Relaxed structures: CdHgZn2Te4

In CdHgZn2Te4, every Cd atom was replaced by Be or Mg. Each began in the structure of CdHgZn2Te4, and the atoms and the lattice relaxed within its symmetry.

CdHgZn2Te4 (P-4m2), relaxed in PBEsol+D3 (SIESTA):
{"group": "P-4m2", "cell": {"a": 4.368, "c": 12.437}, "sites": [["Cd", "1d", 0, 0, 0.5], ["Hg", "1a", 0, 0, 0], ["Te", "2g", 0, 0.5, 0.1349], ["Te", "2g", 0, 0.5, 0.6351], ["Zn", "2f", 0.5, 0.5, 0.2505]]}

BeHgZn2Te4 (P-4m2), relaxed in PBEsol (our DFT code):
{"group": "P-4m2", "cell": {"a": 4.263, "c": 12.272}, "sites": [["Be", "1d", 0, 0, 0.5], ["Hg", "1a", 0, 0, 0], ["Te", "2g", 0, 0.5, 0.1459], ["Te", "2g", 0, 0.5, 0.6056], ["Zn", "2f", 0.5, 0.5, 0.2689]]}

BeHgZn2Te4 (P-4m2), relaxed in r2SCAN (our DFT code):
{"group": "P-4m2", "cell": {"a": 4.297, "c": 12.399}, "sites": [["Be", "1d", 0, 0, 0.5], ["Hg", "1a", 0, 0, 0], ["Te", "2g", 0, 0.5, 0.146], ["Te", "2g", 0, 0.5, 0.6062], ["Zn", "2f", 0.5, 0.5, 0.2687]]}

MgHgZn2Te4 (P-4m2), relaxed in HSE06 (our DFT code):
{"group": "P-4m2", "cell": {"a": 4.467, "c": 12.712}, "sites": [["Hg", "1a", 0, 0, 0], ["Mg", "1d", 0, 0, 0.5], ["Te", "2g", 0, 0.5, 0.1355], ["Te", "2g", 0, 0.5, 0.631], ["Zn", "2f", 0.5, 0.5, 0.2516]]}

MgHgZn2Te4 (P-4m2), relaxed in PBEsol (our DFT code):
{"group": "P-4m2", "cell": {"a": 4.421, "c": 12.617}, "sites": [["Hg", "1a", 0, 0, 0], ["Mg", "1d", 0, 0, 0.5], ["Te", "2g", 0, 0.5, 0.136], ["Te", "2g", 0, 0.5, 0.6329], ["Zn", "2f", 0.5, 0.5, 0.2509]]}

MgHgZn2Te4 (P-4m2), relaxed in PBEsol+D3 (SIESTA):
{"group": "P-4m2", "cell": {"a": 4.369, "c": 12.42}, "sites": [["Hg", "1a", 0, 0, 0], ["Mg", "1d", 0, 0, 0.5], ["Te", "2g", 0, 0.5, 0.135], ["Te", "2g", 0, 0.5, 0.6334], ["Zn", "2f", 0.5, 0.5, 0.2513]]}

MgHgZn2Te4 (P-4m2), held on the lattice of CdHgZn2Te4, relaxed in HSE06 (our DFT code):
{"group": "P-4m2", "cell": {"a": 4.483, "c": 12.758}, "sites": [["Hg", "1a", 0, 0, 0], ["Mg", "1d", 0, 0, 0.5], ["Te", "2g", 0, 0.5, 0.1354], ["Te", "2g", 0, 0.5, 0.631], ["Zn", "2f", 0.5, 0.5, 0.2515]]}

MgHgZn2Te4 (P-4m2), held on the lattice of CdHgZn2Te4, relaxed in PBEsol (our DFT code):
{"group": "P-4m2", "cell": {"a": 4.431, "c": 12.618}, "sites": [["Hg", "1a", 0, 0, 0], ["Mg", "1d", 0, 0, 0.5], ["Te", "2g", 0, 0.5, 0.1359], ["Te", "2g", 0, 0.5, 0.633], ["Zn", "2f", 0.5, 0.5, 0.2508]]}

MgHgZn2Te4 (P-4m2), held on the lattice of CdHgZn2Te4, relaxed in r2SCAN (our DFT code):
{"group": "P-4m2", "cell": {"a": 4.467, "c": 12.755}, "sites": [["Hg", "1a", 0, 0, 0], ["Mg", "1d", 0, 0, 0.5], ["Te", "2g", 0, 0.5, 0.1366], ["Te", "2g", 0, 0.5, 0.6316], ["Zn", "2f", 0.5, 0.5, 0.2517]]}
